Relaxed structures: YCuZnAl2

In YCuZnAl2, every Al atom was replaced by Ga, Ge or In. Each began in the structure of YCuZnAl2, and the atoms and the lattice relaxed within its symmetry.

YCuZnAl2 (I4mm), relaxed in r2SCAN (VASP):
{"group": "I4mm", "cell": {"a": 4.054, "c": 10.703}, "sites": [["Al", "4b", 0, 0.5, 0.2448], ["Cu", "2a", 0, 0, 0.6163], ["Y", "2a", 0, 0, 0.9988], ["Zn", "2a", 0, 0, 0.3944]]}

YCuZnAl2 (I4mm), relaxed in PBEsol (GPAW):
{"group": "I4mm", "cell": {"a": 4.028, "c": 10.703}, "sites": [["Al", "4b", 0, 0.5, 0.2451], ["Cu", "2a", 0, 0, 0.615], ["Y", "2a", 0, 0, 0.999], ["Zn", "2a", 0, 0, 0.395]]}

YCuZnGa2 (I4mm), relaxed in PBEsol (GPAW):
{"group": "I4mm", "cell": {"a": 4.045, "c": 10.498}, "sites": [["Cu", "2a", 0, 0, 0.6159], ["Ga", "4b", 0, 0.5, 0.2454], ["Y", "2a", 0, 0, 0.9985], ["Zn", "2a", 0, 0, 0.394]]}

YCuZnGe2 (I4mm), relaxed in PBEsol (GPAW):
{"group": "I4mm", "cell": {"a": 4.215, "c": 9.845}, "sites": [["Cu", "2a", 0, 0, 0.6253], ["Ge", "4b", 0, 0.5, 0.2442], ["Y", "2a", 0, 0, 0.9945], ["Zn", "2a", 0, 0, 0.391]]}

YCuZnIn2 (I4mm), relaxed in PBEsol (GPAW):
{"group": "I4mm", "cell": {"a": 4.218, "c": 11.22}, "sites": [["Cu", "2a", 0, 0, 0.6061], ["In", "4b", 0, 0.5, 0.2457], ["Y", "2a", 0, 0, 0.9998], ["Zn", "2a", 0, 0, 0.4017]]}

YCuZnIn2 (I4mm), held on the lattice of YCuZnAl2, relaxed in r2SCAN (VASP):
{"group": "I4mm", "cell": {"a": 4.055, "c": 10.701}, "sites": [["Cu", "2a", 0, 0, 0.6058], ["In", "4b", 0, 0.5, 0.2466], ["Y", "2a", 0, 0, 0.9992], ["Zn", "2a", 0, 0, 0.401]]}

YCuZnIn2 (I4mm), held on the lattice of YCuZnAl2, relaxed in PBEsol (GPAW):
{"group": "I4mm", "cell": {"a": 4.028, "c": 10.704}, "sites": [["Cu", "2a", 0, 0, 0.6054], ["In", "4b", 0, 0.5, 0.2468], ["Y", "2a", 0, 0, 0.9994], ["Zn", "2a", 0, 0, 0.4006]]}
